Relaxed structures: MgSiO3

Biaxial strain was applied to MgSiO3 in the (100) plane. Positive strain is tensile. Indices refer to the conventional cell of the ordered crystal (C2/m). The atoms and the rest of the lattice relaxed, so that the only stress is the imposed one.

MgSiO3 (C2/m), -3% biaxial strain in the (100) plane, relaxed in LDA (VASP):
{"group": "C2/m", "cell": {"a": 12.657, "b": 2.797, "c": 5.402, "beta": 99.1}, "sites": [["Mg", "4i", 0.1638, 0.5, 0.3157], ["O", "4i", 0.0163, 0.5, 0.7448], ["O", "4i", 0.1502, 0, 0.0695], ["O", "4i", 0.169, 0, 0.5822], ["Si", "4i", 0.0901, 0, 0.7902]]}

MgSiO3 (C2/m), -1.5% biaxial strain in the (100) plane, relaxed in LDA (VASP):
{"group": "C2/m", "cell": {"a": 12.48, "b": 2.84, "c": 5.485, "beta": 99.87}, "sites": [["Mg", "4i", 0.1618, 0.5, 0.3166], ["O", "4i", 0.0175, 0.5, 0.7453], ["O", "4i", 0.15, 0, 0.0722], ["O", "4i", 0.1687, 0, 0.5831], ["Si", "4i", 0.0912, 0, 0.792]]}

MgSiO3 (C2/m), +1.5% biaxial strain in the (100) plane, relaxed in LDA (VASP):
{"group": "C2/m", "cell": {"a": 12.172, "b": 2.926, "c": 5.652, "beta": 101.34}, "sites": [["Mg", "4i", 0.1587, 0.5, 0.3167], ["O", "4i", 0.0202, 0.5, 0.7472], ["O", "4i", 0.1496, 0, 0.0754], ["O", "4i", 0.168, 0, 0.5845], ["Si", "4i", 0.0934, 0, 0.7949]]}

MgSiO3 (C2/m), +3% biaxial strain in the (100) plane, relaxed in LDA (VASP):
{"group": "C2/m", "cell": {"a": 12.027, "b": 2.97, "c": 5.736, "beta": 101.98}, "sites": [["Mg", "4i", 0.1576, 0.5, 0.3159], ["O", "4i", 0.0215, 0.5, 0.7484], ["O", "4i", 0.1494, 0, 0.076], ["O", "4i", 0.1675, 0, 0.5853], ["Si", "4i", 0.0943, 0, 0.7962]]}

MgSiO3 (C2/m), +3% biaxial strain in the (100) plane, other dimensions held, relaxed in LDA (VASP):
{"group": "C2/m", "cell": {"a": 12.332, "b": 2.97, "c": 5.736, "beta": 100.97}, "sites": [["Mg", "4i", 0.1581, 0.5, 0.3161], ["O", "4i", 0.0227, 0.5, 0.7483], ["O", "4i", 0.1472, 0, 0.0748], ["O", "4i", 0.1686, 0, 0.5874], ["Si", "4i", 0.094, 0, 0.7961]]}
